Relaxed structures: InGa3AlBP6

In InGa3AlBP6, one P atom in 24 (site 5 of 6) was replaced by Ge or As. All runs used one cell of 48 atoms, in which the atoms and the lattice relaxed.

Ge substituting for P (site 5 of 6) in InGa3AlBP6 (P1), 1 in 24, relaxed in r2SCAN:
48
Lattice="-2.3179 5.4373 7.1894 -5.9563 -8.1518 -0.0465 3.658 -8.1637 7.2454" pbc="T T T"
Al -2.415 -2.729 1.063
Ga -4.751 -5.436 2.359
P -3.075 -6.928 2.959
P -3.052 -1.517 2.962
In -1.135 -5.489 3.698
In -1.136 -0.029 3.679
P -5.257 -4.287 4.42
P 0.727 -7.011 4.486
P 0.696 -1.598 4.454
Ga -3.56 -8.166 4.882
Ga -3.556 -2.712 4.915
Ga 2.411 -5.426 4.966
P -1.538 -9.252 5.519
P -1.559 1.616 5.547
P -1.55 -3.817 5.584
B 0.097 -8.179 6.027
B -5.889 -5.429 5.99
B 0.086 -2.718 6.053
P -4.289 -6.591 6.506
P -4.309 -1.126 6.513
P 1.676 -9.326 6.568
P 1.681 -3.863 6.585
Ga -2.258 -10.857 7.104
Ga -2.265 -5.501 7.119
Ga -2.274 0.003 7.125
P -6.484 -4.211 7.545
P -0.472 -12.366 7.608
P -0.46 -6.955 7.597
P -0.451 -1.476 7.6
Al -4.713 -8.155 8.241
Al -4.805 -2.688 8.209
Al 1.234 -5.445 8.307
P -2.877 -14.919 8.892
P -2.863 -9.463 8.88
Ge -2.894 -3.957 8.861
P -2.896 1.386 8.906
Ga -1.068 -8.178 9.603
Ga -1.048 -2.715 9.609
Ga -1.093 2.689 9.588
P -5.379 -6.964 10.146
P 0.631 -4.216 10.206
In -3.432 -5.498 10.821
In -3.42 -10.888 10.871
P -1.61 -7.017 11.654
Ga 0.099 -5.438 12.127
P -3.853 -9.243 12.734
B -2.224 -8.144 13.228
Ga -4.599 -10.861 14.294

Ge substituting for P (site 5 of 6) in InGa3AlBP6 (P1), 1 in 24, relaxed in PBEsol:
48
Lattice="-2.3044 5.4217 7.156 -5.9304 -8.1299 -0.048 3.6478 -8.1445 7.2184" pbc="T T T"
Al -2.401 -2.725 1.051
Ga -4.727 -5.418 2.349
P -3.06 -6.915 2.95
P -3.038 -1.518 2.952
In -1.13 -5.479 3.691
In -1.131 -0.033 3.668
P -5.233 -4.278 4.407
P 0.694 -1.599 4.443
P 0.727 -6.997 4.477
Ga -3.546 -8.147 4.871
Ga -3.539 -2.707 4.904
Ga 2.4 -5.412 4.959
P -1.523 -9.223 5.496
P -1.545 1.616 5.525
P -1.534 -3.803 5.563
B 0.098 -8.161 6
B -5.862 -5.415 5.959
B 0.088 -2.712 6.025
P 1.667 -9.292 6.54
P -4.272 -6.558 6.473
P -4.293 -1.108 6.48
P 1.672 -3.839 6.558
Ga -2.238 -10.831 7.068
Ga -2.244 -5.49 7.082
Ga -2.255 -0.003 7.089
P -6.457 -4.213 7.499
P -0.465 -12.344 7.567
P -0.453 -6.95 7.554
P -0.443 -1.482 7.557
Al -4.684 -8.134 8.195
Al -4.787 -2.682 8.16
Al 1.235 -5.436 8.265
P -2.841 -9.444 8.844
Ge -2.874 -3.947 8.82
P -2.855 -14.887 8.858
P -2.876 1.373 8.87
Ga -1.081 2.683 9.547
Ga -1.054 -8.154 9.566
Ga -1.03 -2.701 9.57
P -5.35 -6.953 10.104
P 0.636 -4.211 10.167
In -3.398 -10.863 10.83
In -3.414 -5.486 10.775
P -1.599 -7.002 11.611
Ga 0.104 -5.427 12.085
P -3.823 -9.213 12.681
B -2.208 -8.122 13.169
Ga -4.567 -10.838 14.226

As substituting for P (site 5 of 6) in InGa3AlBP6 (P1), 1 in 24, relaxed in r2SCAN:
48
Lattice="-2.3413 5.4138 7.2349 -5.9541 -8.1152 -0.0278 3.6295 -8.1241 7.2668" pbc="T T T"
Al -2.419 -2.709 1.073
Ga -4.748 -5.417 2.384
P -3.071 -6.908 2.981
P -3.066 -1.505 2.977
In -1.14 -5.435 3.685
In -1.151 -0.02 3.694
P 0.693 -6.986 4.49
P -5.272 -4.275 4.452
P 0.682 -1.582 4.472
Ga -3.579 -8.114 4.924
Ga -3.573 -2.695 4.931
Ga 2.383 -5.403 4.97
P -1.572 -9.209 5.585
P -1.56 -3.799 5.558
P -1.572 1.614 5.568
B -5.9 -5.402 6.039
B 0.067 -8.122 6.072
B 0.062 -2.701 6.07
P 1.654 -9.275 6.596
P -4.309 -6.563 6.557
P 1.653 -3.85 6.602
P -4.314 -1.138 6.562
Ga -2.276 -5.423 7.107
Ga -2.291 -10.798 7.168
Ga -2.294 0.023 7.151
P -0.498 -12.312 7.647
P -0.491 -6.911 7.638
P -6.48 -4.192 7.609
P -0.494 -1.48 7.638
Al -4.743 -8.115 8.306
Al 1.208 -5.417 8.338
Al -4.805 -2.677 8.294
P -2.906 -14.851 8.942
As -2.916 -4.026 8.943
P -2.917 1.388 8.932
P -2.909 -9.435 8.952
Ga -1.115 -8.134 9.646
Ga -1.126 2.688 9.642
Ga -1.071 -2.689 9.663
P -5.412 -6.931 10.215
P 0.578 -4.215 10.248
In -3.473 -10.839 10.945
In -3.507 -5.462 10.977
P -1.647 -6.993 11.718
Ga 0.05 -5.406 12.194
P -3.902 -9.206 12.814
B -2.271 -8.11 13.308
Ga -4.636 -10.802 14.389

As substituting for P (site 5 of 6) in InGa3AlBP6 (P1), 1 in 24, relaxed in PBEsol:
48
Lattice="-2.329 5.3971 7.2047 -5.9289 -8.0922 -0.0282 3.6176 -8.1032 7.2419" pbc="T T T"
Al -2.407 -2.702 1.061
Ga -4.726 -5.398 2.376
P -3.057 -6.892 2.973
P -3.053 -1.505 2.968
In -1.135 -5.423 3.676
In -1.146 -0.023 3.684
P -5.25 -4.267 4.442
P 0.691 -6.97 4.483
P 0.679 -1.582 4.463
Ga -3.566 -8.092 4.914
Ga -3.559 -2.688 4.92
Ga 2.372 -5.389 4.964
P -1.546 -3.781 5.536
P -1.558 1.615 5.545
P -1.558 -9.177 5.567
B 0.068 -8.101 6.048
B -5.875 -5.387 6.013
B 0.064 -2.693 6.045
P -4.294 -6.532 6.529
P -4.299 -1.122 6.532
P 1.644 -9.237 6.57
P 1.644 -3.826 6.576
Ga -2.273 -10.771 7.137
Ga -2.258 -5.412 7.071
Ga -2.277 0.019 7.116
P -0.494 -12.289 7.61
P -0.487 -6.903 7.599
P -6.452 -4.192 7.568
P -0.49 -1.486 7.597
Al -4.717 -8.095 8.265
Al 1.208 -5.405 8.299
Al -4.783 -2.671 8.252
P -2.887 -14.817 8.912
P -2.891 -9.417 8.921
As -2.897 -4.022 8.91
P -2.898 1.376 8.897
Ga -1.105 -8.109 9.612
Ga -1.059 -2.677 9.628
Ga -1.116 2.682 9.605
P -5.387 -6.92 10.178
P 0.58 -4.21 10.212
In -3.455 -10.814 10.91
In -3.492 -5.453 10.94
P -1.637 -6.979 11.682
Ga 0.051 -5.393 12.157
P -3.875 -9.175 12.767
B -2.258 -8.089 13.256
Ga -4.606 -10.777 14.328
